Relaxed structures: PbTe3

Films of PbTe3 with (100) faces were cut to different thicknesses. Each has the bulk's composition, and bare surfaces. The in-plane lattice was held at the bulk's, and all atoms relaxed.

PbTe3 (P4/nmm), relaxed in optPBE-vdW (VASP):
{"group": "P4/nmm", "origin": 2, "cell": {"a": 4.573, "c": 13.269}, "sites": [["Pb", "2c", 0.25, 0.25, 0.3746], ["Te", "2c", 0.25, 0.25, 0.125], ["Te", "2c", 0.25, 0.25, 0.6155], ["Te", "2c", 0.25, 0.25, 0.8719]]}

The (100) surface of PbTe3 (P4/nmm), 6.7 Å film, relaxed in r2SCAN (our DFT code):
12
Lattice="4.512 0 0 0 13.1717 0 0 0 17.4689" pbc="T T F"
Te 3.384 5.116 6.473
Pb 3.384 8.115 6.581
Te 3.384 1.818 6.69
Te 3.384 11.462 6.703
Te 1.128 1.729 8.734
Pb 1.128 4.926 8.734
Te 1.128 8.034 8.734
Te 1.128 11.46 8.734
Te 3.384 1.818 10.779
Te 3.384 11.462 10.766
Pb 3.384 8.115 10.888
Te 3.384 5.116 10.996

The (100) surface of PbTe3 (P4/nmm), 6.7 Å film, relaxed in PBEsol (our DFT code):
12
Lattice="4.4655 0 0 0 12.8948 0 0 0 17.4689" pbc="T T F"
Te 3.349 4.988 6.506
Pb 3.349 7.958 6.587
Te 3.349 1.762 6.706
Te 3.349 11.233 6.718
Te 1.116 1.668 8.734
Pb 1.116 4.825 8.734
Te 1.116 7.904 8.734
Te 1.116 11.223 8.734
Te 3.349 1.762 10.763
Te 3.349 11.233 10.751
Pb 3.349 7.958 10.881
Te 3.349 4.988 10.963

The (100) surface of PbTe3 (P4/nmm), 8.9 Å film, relaxed in r2SCAN (our DFT code):
16
Lattice="4.512 0 0 0 13.1717 0 0 0 19.7034" pbc="T T F"
Te 3.384 5.174 6.088
Te 3.384 1.371 6.656
Te 3.384 11.849 6.664
Pb 3.384 8.092 6.804
Pb 1.128 4.881 8.136
Te 1.128 7.9 8.846
Te 1.128 11.401 8.85
Te 1.128 1.683 8.874
Te 3.384 11.489 10.829
Te 3.384 1.77 10.854
Te 3.384 5.272 10.857
Pb 3.384 8.29 11.567
Pb 1.128 5.08 12.9
Te 1.128 1.322 13.039
Te 1.128 11.801 13.047
Te 1.128 7.998 13.615

The (100) surface of PbTe3 (P4/nmm), 8.9 Å film, relaxed in PBEsol (our DFT code):
16
Lattice="4.4655 0 0 0 12.8948 0 0 0 19.7034" pbc="T T F"
Te 3.349 5.059 6.143
Te 3.349 1.363 6.683
Te 3.349 11.527 6.685
Pb 3.349 7.97 6.92
Pb 1.116 4.74 8.173
Te 1.116 1.612 8.865
Te 1.116 11.137 8.855
Te 1.116 7.739 8.962
Te 3.349 5.156 10.741
Te 3.349 1.758 10.849
Te 3.349 11.283 10.838
Pb 3.349 8.154 11.53
Pb 1.116 4.925 12.783
Te 1.116 1.368 13.018
Te 1.116 11.532 13.021
Te 1.116 7.835 13.561

The (100) surface of PbTe3 (P4/nmm), 8.9 Å film, relaxed in optPBE-vdW (VASP):
16
Lattice="4.5721 0 0 0 13.2694 0 0 0 19.7034" pbc="T T F"
Te 3.429 5.167 6.05
Te 3.429 1.367 6.58
Te 3.429 11.886 6.602
Pb 3.429 8.134 6.766
Pb 1.143 4.901 8.131
Te 1.143 1.682 8.843
Te 1.143 11.471 8.845
Te 1.143 7.977 8.852
Te 3.429 1.799 10.859
Te 3.429 5.293 10.852
Te 3.429 11.587 10.86
Pb 3.429 8.369 11.572
Pb 1.143 5.135 12.937
Te 1.143 1.383 13.101
Te 1.143 11.902 13.123
Te 1.143 8.102 13.653

The (100) surface of PbTe3 (P4/nmm), 11.2 Å film, relaxed in r2SCAN (our DFT code):
20
Lattice="4.512 0 0 0 13.1717 0 0 0 21.9379" pbc="T T F"
Te 3.384 5.147 6.282
Pb 3.384 8.101 6.571
Te 3.384 1.745 6.848
Te 3.384 11.596 6.857
Pb 1.128 4.935 8.45
Te 1.128 8.008 8.642
Te 1.128 1.704 8.709
Te 1.128 11.5 8.708
Te 3.384 1.774 10.969
Te 3.384 5.053 10.969
Pb 3.384 8.122 10.969
Te 3.384 11.432 10.969
Te 1.128 1.704 13.229
Te 1.128 11.5 13.23
Te 1.128 8.008 13.296
Pb 1.128 4.935 13.488
Te 3.384 1.745 15.09
Te 3.384 11.596 15.08
Pb 3.384 8.101 15.367
Te 3.384 5.147 15.656

The (100) surface of PbTe3 (P4/nmm), 11.2 Å film, relaxed in PBEsol (our DFT code):
20
Lattice="4.4655 0 0 0 12.8948 0 0 0 21.9379" pbc="T T F"
Te 3.349 4.993 6.381
Pb 3.349 7.968 6.612
Te 3.349 1.716 6.891
Te 3.349 11.354 6.898
Pb 1.116 4.819 8.53
Te 1.116 7.881 8.676
Te 1.116 1.639 8.78
Te 1.116 11.255 8.774
Te 3.349 1.694 10.969
Te 3.349 4.953 10.969
Pb 3.349 7.971 10.969
Te 3.349 11.214 10.969
Te 1.116 1.639 13.158
Te 1.116 11.255 13.164
Te 1.116 7.881 13.262
Pb 1.116 4.819 13.407
Te 3.349 1.716 15.047
Te 3.349 11.354 15.04
Pb 3.349 7.968 15.326
Te 3.349 4.993 15.557

The (100) surface of PbTe3 (P4/nmm), 11.2 Å film, relaxed in optPBE-vdW (VASP):
20
Lattice="4.5721 0 0 0 13.2694 0 0 0 21.9379" pbc="T T F"
Te 3.429 5.165 6.238
Pb 3.429 8.165 6.51
Te 3.429 1.758 6.792
Te 3.429 11.677 6.799
Pb 1.143 4.972 8.442
Te 1.143 8.089 8.618
Te 1.143 1.705 8.691
Te 1.143 11.583 8.688
Te 3.429 1.775 10.969
Te 3.429 5.094 10.969
Pb 3.429 8.197 10.969
Te 3.429 11.538 10.969
Te 1.143 1.705 13.247
Te 1.143 8.089 13.319
Te 1.143 11.583 13.25
Pb 1.143 4.972 13.496
Te 3.429 1.758 15.145
Te 3.429 11.677 15.139
Pb 3.429 8.165 15.428
Te 3.429 5.165 15.7

The (100) surface of PbTe3 (P4/nmm), 13.4 Å film, relaxed in r2SCAN (our DFT code):
24
Lattice="4.512 0 0 0 13.1717 0 0 0 24.1723" pbc="T T F"
Te 3.384 4.22 6.34
Pb 3.384 7.853 6.359
Te 3.384 1.439 6.472
Te 3.384 10.847 6.506
Te 1.128 7.572 8.363
Pb 1.128 4.505 8.507
Te 1.128 1.274 8.629
Te 1.128 11.024 8.575
Te 3.384 1.305 10.603
Te 3.384 11.299 10.58
Te 3.384 4.912 11.04
Pb 3.384 8.082 11.016
Te 1.128 8.259 13.132
Pb 1.128 5.089 13.156
Te 1.128 1.872 13.593
Te 1.128 11.867 13.57
Te 3.384 11.898 15.543
Te 3.384 2.148 15.598
Pb 3.384 8.667 15.665
Te 3.384 5.6 15.809
Te 1.128 2.324 17.666
Te 1.128 11.733 17.701
Pb 1.128 5.319 17.813
Te 1.128 8.952 17.832

The (100) surface of PbTe3 (P4/nmm), 13.4 Å film, relaxed in PBEsol (our DFT code):
24
Lattice="4.4655 0 0 0 12.8948 0 0 0 24.1723" pbc="T T F"
Te 3.349 4.08 6.388
Pb 3.349 7.6 6.573
Te 3.349 10.614 6.649
Te 3.349 1.266 6.666
Pb 1.116 4.399 8.52
Te 1.116 7.48 8.594
Te 1.116 10.801 8.708
Te 1.116 1.249 8.801
Te 3.349 11.088 10.737
Te 3.349 1.439 10.799
Te 3.349 4.755 10.976
Pb 3.349 7.946 11.081
Pb 1.116 4.949 13.091
Te 1.116 8.14 13.196
Te 1.116 1.807 13.435
Te 1.116 11.456 13.373
Te 3.349 11.646 15.371
Te 3.349 2.094 15.464
Te 3.349 5.415 15.578
Pb 3.349 8.496 15.652
Te 1.116 2.281 17.523
Te 1.116 11.629 17.507
Pb 1.116 5.295 17.599
Te 1.116 8.815 17.784

The (100) surface of PbTe3 (P4/nmm), 13.4 Å film, relaxed in optPBE-vdW (VASP):
24
Lattice="4.5721 0 0 0 13.2694 0 0 0 24.1723" pbc="T T F"
Te 3.429 4.268 6.234
Pb 3.429 7.97 6.356
Te 3.429 1.435 6.468
Te 3.429 11.009 6.519
Pb 1.143 4.581 8.414
Te 1.143 7.708 8.401
Te 1.143 11.166 8.63
Te 1.143 1.337 8.675
Te 3.429 1.445 10.688
Te 3.429 11.429 10.679
Te 3.429 4.939 10.984
Pb 3.429 8.181 11.041
Pb 1.143 5.088 13.132
Te 1.143 8.33 13.188
Te 1.143 1.84 13.493
Te 1.143 11.824 13.484
Te 3.429 2.104 15.542
Te 3.429 11.933 15.498
Te 3.429 5.562 15.772
Pb 3.429 8.688 15.758
Te 1.143 2.261 17.654
Te 1.143 11.834 17.704
Pb 1.143 5.3 17.816
Te 1.143 9.001 17.939
